Relaxed structures: CdSn5O6

In CdSn5O6 at 10 GPa, every Cd atom was replaced by Cu or Zn. Each began in the structure of CdSn5O6, and the atoms and the lattice relaxed at 10 GPa within its symmetry.

CdSn5O6 (Cm), at 10 GPa, relaxed in PBE+D3(BJ) (VASP):
{"group": "Cm", "cell": {"a": 9.918, "b": 5.265, "c": 6.803, "beta": 98.26}, "sites": [["Cd", "2a", 0.0646, 0, 0.9181], ["O", "4b", 0.0927, 0.256, 0.6536], ["O", "4b", 0.249, 0.2545, 0.0063], ["O", "4b", 0.4137, 0.2491, 0.3359], ["Sn", "2a", 0.0911, 0, 0.4067], ["Sn", "2a", 0.238, 0.5, 0.256], ["Sn", "2a", 0.2616, 0.5, 0.7565], ["Sn", "2a", 0.4158, 0, 0.078], ["Sn", "2a", 0.418, 0, 0.5932]]}

CdSn5O6 (Cm), at 10 GPa, relaxed in LDA (CP2K):
{"group": "Cm", "cell": {"a": 9.843, "b": 5.194, "c": 6.738, "beta": 98.63}, "sites": [["Cd", "2a", 0.0657, 0, 0.918], ["O", "4b", 0.0916, 0.2561, 0.6544], ["O", "4b", 0.2497, 0.2545, 0.0059], ["O", "4b", 0.4139, 0.2493, 0.3358], ["Sn", "2a", 0.0902, 0, 0.4091], ["Sn", "2a", 0.2394, 0.5, 0.2536], ["Sn", "2a", 0.2602, 0.5, 0.7569], ["Sn", "2a", 0.4154, 0, 0.0789], ["Sn", "2a", 0.4186, 0, 0.5914]]}

CuSn5O6 (Cm), at 10 GPa, relaxed in PBE+D3(BJ) (VASP):
{"group": "Cm", "cell": {"a": 9.818, "b": 5.217, "c": 6.685, "beta": 95.43}, "sites": [["Cu", "2a", 0.1039, 0, 0.9028], ["O", "4b", 0.0734, 0.2514, 0.6731], ["O", "4b", 0.2502, 0.2522, 0.0048], ["O", "4b", 0.4178, 0.251, 0.3308], ["Sn", "2a", 0.0909, 0, 0.4179], ["Sn", "2a", 0.241, 0.5, 0.2587], ["Sn", "2a", 0.2503, 0.5, 0.7453], ["Sn", "2a", 0.4045, 0, 0.5902], ["Sn", "2a", 0.4266, 0, 0.0675]]}

CuSn5O6 (Cm), at 10 GPa, relaxed in LDA (CP2K):
{"group": "Cm", "cell": {"a": 9.776, "b": 5.153, "c": 6.63, "beta": 96.29}, "sites": [["Cu", "2a", 0.1104, 0, 0.8953], ["O", "4b", 0.0748, 0.2513, 0.6729], ["O", "4b", 0.2501, 0.252, 0.0039], ["O", "4b", 0.4152, 0.2508, 0.3334], ["Sn", "2a", 0.0878, 0, 0.4171], ["Sn", "2a", 0.2397, 0.5, 0.2564], ["Sn", "2a", 0.2507, 0.5, 0.7451], ["Sn", "2a", 0.4057, 0, 0.5927], ["Sn", "2a", 0.4253, 0, 0.0731]]}

ZnSn5O6 (Cm), at 10 GPa, relaxed in PBE+D3(BJ) (VASP):
{"group": "Cm", "cell": {"a": 9.787, "b": 5.246, "c": 6.782, "beta": 97.81}, "sites": [["O", "4b", 0.0894, 0.2523, 0.6614], ["O", "4b", 0.2414, 0.2498, 0.0082], ["O", "4b", 0.4131, 0.2495, 0.3352], ["Sn", "2a", 0.0912, 0, 0.4055], ["Sn", "2a", 0.2344, 0.5, 0.2603], ["Sn", "2a", 0.2639, 0.5, 0.7612], ["Sn", "2a", 0.4142, 0, 0.5962], ["Sn", "2a", 0.4169, 0, 0.0776], ["Zn", "2a", 0.0914, 0, 0.8895]]}

ZnSn5O6 (Cm), at 10 GPa, relaxed in LDA (CP2K):
{"group": "Cm", "cell": {"a": 9.783, "b": 5.174, "c": 6.678, "beta": 97.77}, "sites": [["O", "4b", 0.0852, 0.2513, 0.6646], ["O", "4b", 0.2463, 0.2502, 0.0052], ["O", "4b", 0.4119, 0.2495, 0.3363], ["Sn", "2a", 0.0871, 0, 0.4081], ["Sn", "2a", 0.2356, 0.5, 0.2561], ["Sn", "2a", 0.2595, 0.5, 0.7532], ["Sn", "2a", 0.4125, 0, 0.5977], ["Sn", "2a", 0.4189, 0, 0.0802], ["Zn", "2a", 0.0997, 0, 0.8925]]}
